Relaxed structures: PdCuZn2

One point defect at a time was put into PdCuZn2: Cu-on-Zn antisite; Pd vacancy. The perfect cell has 32 atoms. Its lattice was held, and the atoms relaxed.

PdCuZn2 (P4/mmm), relaxed in r2SCAN+rVV10:
{"group": "P4/mmm", "cell": {"a": 3.844, "c": 3.549}, "sites": [["Cu", "1c", 0.5, 0.5, 0], ["Pd", "1a", 0, 0, 0], ["Zn", "2e", 0, 0.5, 0.5]]}

A neutral Cu-on-Zn antisite in PdCuZn2 (P4/mmm), 32-atom cell, relaxed in r2SCAN:
{"group": "Immm", "cell": {"a": 7.726, "b": 7.726, "c": 14.241}, "sites": [["Cu", "2a", 0, 0, 0], ["Cu", "8l", 0, 0.247, 0.1244], ["Cu", "8l", 0, 0.2498, 0.376], ["Pd", "8m", 0.2485, 0.5, 0.3736], ["Pd", "8m", 0.25, 0, 0.3758], ["Zn", "2b", 0, 0.5, 0.5], ["Zn", "2c", 0, 0, 0.5], ["Zn", "2d", 0, 0.5, 0], ["Zn", "4i", 0, 0, 0.2503], ["Zn", "4j", 0, 0.5, 0.2488], ["Zn", "8k", 0.25, 0.25, 0.25], ["Zn", "8n", 0.2453, 0.2453, 0]]}

A neutral Cu-on-Zn antisite in PdCuZn2 (P4/mmm), 32-atom cell, relaxed in PBEsol:
{"group": "Immm", "cell": {"a": 7.67, "b": 7.67, "c": 14.24}, "sites": [["Cu", "2a", 0, 0, 0], ["Cu", "8l", 0, 0.2471, 0.1245], ["Cu", "8l", 0, 0.2498, 0.3759], ["Pd", "8m", 0.2486, 0.5, 0.3736], ["Pd", "8m", 0.25, 0.5, 0.1242], ["Zn", "2b", 0, 0.5, 0.5], ["Zn", "2c", 0, 0, 0.5], ["Zn", "2d", 0, 0.5, 0], ["Zn", "4i", 0, 0, 0.2504], ["Zn", "4j", 0, 0.5, 0.2489], ["Zn", "8k", 0.25, 0.25, 0.25], ["Zn", "8n", 0.2452, 0.2454, 0]]}

A neutral Cu-on-Zn antisite in PdCuZn2 (P4/mmm), 32-atom cell, relaxed in r2SCAN+rVV10:
{"group": "Immm", "cell": {"a": 7.688, "b": 7.688, "c": 14.196}, "sites": [["Cu", "2b", 0, 0.5, 0.5], ["Cu", "8l", 0, 0.2502, 0.124], ["Cu", "8l", 0, 0.2529, 0.3755], ["Pd", "8m", 0.2486, 0, 0.1264], ["Pd", "8m", 0.25, 0.5, 0.1242], ["Zn", "2a", 0, 0, 0], ["Zn", "2c", 0, 0, 0.5], ["Zn", "2d", 0, 0.5, 0], ["Zn", "4i", 0, 0, 0.2511], ["Zn", "4j", 0, 0.5, 0.2497], ["Zn", "8k", 0.25, 0.25, 0.25], ["Zn", "8n", 0.2454, 0.2545, 0.5]]}

A neutral Pd vacancy in PdCuZn2 (P4/mmm), 32-atom cell, relaxed in r2SCAN:
{"group": "I4/mmm", "cell": {"a": 7.726, "c": 14.241}, "sites": [["Cu", "8f", 0.25, 0.25, 0.25], ["Cu", "8h", 0.2498, 0.2498, 0], ["Pd", "2b", 0, 0, 0.5], ["Pd", "4c", 0, 0.5, 0], ["Pd", "4d", 0, 0.5, 0.25], ["Pd", "4e", 0, 0, 0.2488], ["Zn", "16n", 0, 0.245, 0.1218], ["Zn", "16n", 0, 0.2504, 0.3751]]}

A neutral Pd vacancy in PdCuZn2 (P4/mmm), 32-atom cell, relaxed in PBEsol:
{"group": "I4/mmm", "cell": {"a": 7.67, "c": 14.24}, "sites": [["Cu", "8f", 0.25, 0.25, 0.25], ["Cu", "8h", 0.2499, 0.2499, 0], ["Pd", "2b", 0, 0, 0.5], ["Pd", "4c", 0, 0.5, 0], ["Pd", "4d", 0, 0.5, 0.25], ["Pd", "4e", 0, 0, 0.2489], ["Zn", "16n", 0, 0.245, 0.1218], ["Zn", "16n", 0, 0.2504, 0.3751]]}

A neutral Pd vacancy in PdCuZn2 (P4/mmm), 32-atom cell, relaxed in r2SCAN+rVV10:
{"group": "I4/mmm", "cell": {"a": 7.688, "c": 14.196}, "sites": [["Cu", "8f", 0.25, 0.25, 0.25], ["Cu", "8h", 0.2496, 0.2496, 0], ["Pd", "2b", 0, 0, 0.5], ["Pd", "4c", 0, 0.5, 0], ["Pd", "4d", 0, 0.5, 0.25], ["Pd", "4e", 0, 0, 0.2489], ["Zn", "16n", 0, 0.2448, 0.1217], ["Zn", "16n", 0, 0.2504, 0.3751]]}
